Relaxed structures: LaAl3

In LaAl3, every Al atom was replaced by Si, Zn or Ga. Each began in the structure of LaAl3, and the atoms and the lattice relaxed within its symmetry.

LaAl3 (Pmmn), relaxed in r2SCAN (our DFT code):
{"group": "Pmmn", "origin": 2, "cell": {"a": 4.557, "b": 6.267, "c": 6.219}, "sites": [["Al", "2b", 0.25, 0.75, 0.7153], ["Al", "4e", 0.25, 0.0251, 0.3722], ["La", "2a", 0.25, 0.25, 0.8859]]}

LaAl3 (Pmmn), relaxed in PBEsol (our DFT code):
{"group": "Pmmn", "origin": 2, "cell": {"a": 4.549, "b": 6.102, "c": 6.203}, "sites": [["Al", "2b", 0.25, 0.75, 0.7288], ["Al", "4e", 0.25, 0.0144, 0.3708], ["La", "2a", 0.25, 0.25, 0.8907]]}

LaAl3 (Pmmn), relaxed in LDA (GPAW):
{"group": "Pmmn", "origin": 2, "cell": {"a": 4.511, "b": 6.057, "c": 6.164}, "sites": [["Al", "2b", 0.25, 0.75, 0.7285], ["Al", "4e", 0.25, 0.014, 0.3705], ["La", "2a", 0.25, 0.25, 0.8912]]}

LaAl3 (Pmmn), relaxed in SOGGA (VASP):
{"group": "Pmmn", "origin": 2, "cell": {"a": 4.543, "b": 6.077, "c": 6.177}, "sites": [["Al", "2b", 0.25, 0.75, 0.7311], ["Al", "4e", 0.25, 0.0138, 0.3708], ["La", "2a", 0.25, 0.25, 0.8904]]}

LaAl3 (Pmmn), relaxed in r2SCAN+SOC (our DFT code):
{"group": "Pmmn", "origin": 2, "cell": {"a": 4.556, "b": 6.278, "c": 6.21}, "sites": [["Al", "2b", 0.25, 0.75, 0.715], ["Al", "4e", 0.25, 0.0257, 0.3721], ["La", "2a", 0.25, 0.25, 0.8852]]}

LaAl3 (Pmmn), relaxed in HSE06 (our DFT code):
{"group": "Pmmn", "origin": 2, "cell": {"a": 4.585, "b": 6.195, "c": 6.219}, "sites": [["Al", "2b", 0.25, 0.75, 0.7221], ["Al", "4e", 0.25, 0.0209, 0.3711], ["La", "2a", 0.25, 0.25, 0.8879]]}

LaAl3 (Pmmn), relaxed in HSE12s (our DFT code):
{"group": "Pmmn", "origin": 2, "cell": {"a": 4.586, "b": 6.197, "c": 6.226}, "sites": [["Al", "2b", 0.25, 0.75, 0.7215], ["Al", "4e", 0.25, 0.0212, 0.3716], ["La", "2a", 0.25, 0.25, 0.8882]]}

LaAl3 (Pmmn), relaxed in rev-vdW-DF2 (CP2K):
{"group": "Pmmn", "origin": 2, "cell": {"a": 4.588, "b": 6.213, "c": 6.242}, "sites": [["Al", "2b", 0.25, 0.75, 0.7239], ["Al", "4e", 0.25, 0.0199, 0.3716], ["La", "2a", 0.25, 0.25, 0.8896]]}

LaSi3 (Pmmn), unstable to distortion according to a learned potential, relaxed in PBEsol (our DFT code):
{"group": "Pmmn", "origin": 2, "cell": {"a": 4.553, "b": 5.84, "c": 5.714}, "sites": [["La", "2a", 0.25, 0.25, 0.8881], ["Si", "2b", 0.25, 0.75, 0.7159], ["Si", "4e", 0.25, 0.0335, 0.3844]]}

LaSi3 (Pmmn), unstable to distortion according to a learned potential, relaxed in SOGGA (VASP):
{"group": "Pmmn", "origin": 2, "cell": {"a": 4.518, "b": 5.812, "c": 5.686}, "sites": [["La", "2a", 0.25, 0.25, 0.8879], ["Si", "2b", 0.25, 0.75, 0.7176], ["Si", "4e", 0.25, 0.0327, 0.3841]]}

LaSi3 (Pmmn), unstable to distortion according to a learned potential, relaxed in r2SCAN+SOC (our DFT code):
{"group": "Pmmn", "origin": 2, "cell": {"a": 4.56, "b": 6.002, "c": 5.742}, "sites": [["La", "2a", 0.25, 0.25, 0.8904], ["Si", "2b", 0.25, 0.75, 0.6964], ["Si", "4e", 0.25, 0.0396, 0.3861]]}

LaSi3 (Pmmn), unstable to distortion according to a learned potential, relaxed in HSE06 (our DFT code):
{"group": "Pmmn", "origin": 2, "cell": {"a": 4.43, "b": 6.212, "c": 5.669}, "sites": [["La", "2a", 0.25, 0.25, 0.8885], ["Si", "2b", 0.25, 0.75, 0.6974], ["Si", "4e", 0.25, 0.037, 0.3858]]}

LaSi3 (Pmmn), unstable to distortion according to a learned potential, relaxed in HSE12s (our DFT code):
{"group": "Pmmn", "origin": 2, "cell": {"a": 4.432, "b": 6.226, "c": 5.67}, "sites": [["La", "2a", 0.25, 0.25, 0.8889], ["Si", "2b", 0.25, 0.75, 0.6939], ["Si", "4e", 0.25, 0.0378, 0.3861]]}

LaZn3 (Pmmn), relaxed in PBEsol (our DFT code):
{"group": "Pmmn", "origin": 2, "cell": {"a": 4.261, "b": 6.403, "c": 5.876}, "sites": [["La", "2a", 0.25, 0.25, 0.8849], ["Zn", "2b", 0.25, 0.75, 0.6911], ["Zn", "4e", 0.25, 0.0311, 0.371]]}

LaZn3 (Pmmn), relaxed in SOGGA (VASP):
{"group": "Pmmn", "origin": 2, "cell": {"a": 4.254, "b": 6.365, "c": 5.852}, "sites": [["La", "2a", 0.25, 0.25, 0.8846], ["Zn", "2b", 0.25, 0.75, 0.6926], ["Zn", "4e", 0.25, 0.0313, 0.372]]}

LaZn3 (Pmmn), relaxed in r2SCAN+SOC (our DFT code):
{"group": "Pmmn", "origin": 2, "cell": {"a": 4.281, "b": 6.479, "c": 5.986}, "sites": [["La", "2a", 0.25, 0.25, 0.8868], ["Zn", "2b", 0.25, 0.75, 0.6838], ["Zn", "4e", 0.25, 0.0334, 0.3734]]}

LaZn3 (Pmmn), relaxed in HSE06 (our DFT code):
{"group": "Pmmn", "origin": 2, "cell": {"a": 4.369, "b": 6.545, "c": 5.994}, "sites": [["La", "2a", 0.25, 0.25, 0.8841], ["Zn", "2b", 0.25, 0.75, 0.6942], ["Zn", "4e", 0.25, 0.0306, 0.3705]]}

LaZn3 (Pmmn), relaxed in HSE12s (our DFT code):
{"group": "Pmmn", "origin": 2, "cell": {"a": 4.394, "b": 6.554, "c": 6.039}, "sites": [["La", "2a", 0.25, 0.25, 0.8848], ["Zn", "2b", 0.25, 0.75, 0.6959], ["Zn", "4e", 0.25, 0.0302, 0.3711]]}

LaGa3 (Pmmn), relaxed in PBEsol (our DFT code):
{"group": "Pmmn", "origin": 2, "cell": {"a": 4.483, "b": 6.176, "c": 6.028}, "sites": [["Ga", "2b", 0.25, 0.75, 0.7269], ["Ga", "4e", 0.25, 0.013, 0.3623], ["La", "2a", 0.25, 0.25, 0.8856]]}

LaGa3 (Pmmn), relaxed in SOGGA (VASP):
{"group": "Pmmn", "origin": 2, "cell": {"a": 4.47, "b": 6.109, "c": 6.015}, "sites": [["Ga", "2b", 0.25, 0.75, 0.7293], ["Ga", "4e", 0.25, 0.0125, 0.3642], ["La", "2a", 0.25, 0.25, 0.8866]]}

LaGa3 (Pmmn), relaxed in r2SCAN+SOC (our DFT code):
{"group": "Pmmn", "origin": 2, "cell": {"a": 4.484, "b": 6.39, "c": 6.042}, "sites": [["Ga", "2b", 0.25, 0.75, 0.7099], ["Ga", "4e", 0.25, 0.0245, 0.3595], ["La", "2a", 0.25, 0.25, 0.8796]]}

LaGa3 (Pmmn), relaxed in HSE06 (our DFT code):
{"group": "Pmmn", "origin": 2, "cell": {"a": 4.508, "b": 6.268, "c": 6.135}, "sites": [["Ga", "2b", 0.25, 0.75, 0.7246], ["Ga", "4e", 0.25, 0.0118, 0.3632], ["La", "2a", 0.25, 0.25, 0.8877]]}

LaGa3 (Pmmn), relaxed in HSE12s (our DFT code):
{"group": "Pmmn", "origin": 2, "cell": {"a": 4.523, "b": 6.262, "c": 6.15}, "sites": [["Ga", "2b", 0.25, 0.75, 0.7245], ["Ga", "4e", 0.25, 0.0123, 0.3639], ["La", "2a", 0.25, 0.25, 0.8882]]}

LaZn3 (Pmmn), held on the lattice of LaAl3, relaxed in r2SCAN (our DFT code):
{"group": "Pmmn", "origin": 2, "cell": {"a": 4.557, "b": 6.267, "c": 6.219}, "sites": [["La", "2a", 0.25, 0.25, 0.8893], ["Zn", "2b", 0.25, 0.75, 0.6921], ["Zn", "4e", 0.25, 0.0267, 0.3739]]}

LaZn3 (Pmmn), held on the lattice of LaAl3, relaxed in PBEsol (our DFT code):
{"group": "Pmmn", "origin": 2, "cell": {"a": 4.549, "b": 6.102, "c": 6.203}, "sites": [["La", "2a", 0.25, 0.25, 0.8921], ["Zn", "2b", 0.25, 0.75, 0.7], ["Zn", "4e", 0.25, 0.0213, 0.3729]]}

LaZn3 (Pmmn), held on the lattice of LaAl3, relaxed in SOGGA (VASP):
{"group": "Pmmn", "origin": 2, "cell": {"a": 4.543, "b": 6.077, "c": 6.177}, "sites": [["La", "2a", 0.25, 0.25, 0.892], ["Zn", "2b", 0.25, 0.75, 0.7012], ["Zn", "4e", 0.25, 0.0217, 0.374]]}

LaZn3 (Pmmn), held on the lattice of LaAl3, relaxed in r2SCAN+SOC (our DFT code):
{"group": "Pmmn", "origin": 2, "cell": {"a": 4.556, "b": 6.278, "c": 6.21}, "sites": [["La", "2a", 0.25, 0.25, 0.8892], ["Zn", "2b", 0.25, 0.75, 0.691], ["Zn", "4e", 0.25, 0.027, 0.3732]]}

LaZn3 (Pmmn), held on the lattice of LaAl3, relaxed in HSE06 (our DFT code):
{"group": "Pmmn", "origin": 2, "cell": {"a": 4.581, "b": 6.201, "c": 6.216}, "sites": [["La", "2a", 0.25, 0.25, 0.8913], ["Zn", "2b", 0.25, 0.75, 0.706], ["Zn", "4e", 0.25, 0.0195, 0.372]]}

LaZn3 (Pmmn), held on the lattice of LaAl3, relaxed in HSE12s (our DFT code):
{"group": "Pmmn", "origin": 2, "cell": {"a": 4.583, "b": 6.2, "c": 6.225}, "sites": [["La", "2a", 0.25, 0.25, 0.8921], ["Zn", "2b", 0.25, 0.75, 0.7074], ["Zn", "4e", 0.25, 0.0191, 0.3725]]}
